Relaxed structures: PtPd

The Pd and Pt atoms of PtPd were arranged in different patterns on the sites that they share. All patterns used one cell of 8 atoms, and the atoms and the lattice relaxed.

PtPd (R-3m), relaxed in r2SCAN (VASP):
{"group": "R-3m", "cell": {"a": 2.766, "c": 13.679}, "sites": [["Pd", "3a", 0, 0, 0], ["Pt", "3b", 0, 0, 0.5]]}

PtPd (Imma), relaxed in r2SCAN (VASP):
{"group": "Imma", "cell": {"a": 5.543, "b": 7.845, "c": 5.56}, "sites": [["Pd", "4a", 0, 0, 0], ["Pd", "4d", 0.25, 0.25, 0.75], ["Pt", "4b", 0, 0, 0.5], ["Pt", "4c", 0.25, 0.25, 0.25]]}

PtPd (Imma), relaxed in PBE (GPAW):
{"group": "Imma", "cell": {"a": 5.58, "b": 7.896, "c": 5.594}, "sites": [["Pd", "4a", 0, 0, 0], ["Pd", "4d", 0.25, 0.25, 0.75], ["Pt", "4b", 0, 0, 0.5], ["Pt", "4c", 0.25, 0.25, 0.25]]}

PtPd (Fd-3m), relaxed in r2SCAN (VASP):
{"group": "Fd-3m", "origin": 2, "cell": {"a": 7.849}, "sites": [["Pd", "16c", 0, 0, 0], ["Pt", "16d", 0, 0, 0.5]]}

PtPd (Fd-3m), relaxed in PBE (GPAW):
{"group": "Fd-3m", "origin": 2, "cell": {"a": 7.899}, "sites": [["Pd", "16c", 0, 0, 0], ["Pt", "16d", 0, 0, 0.5]]}
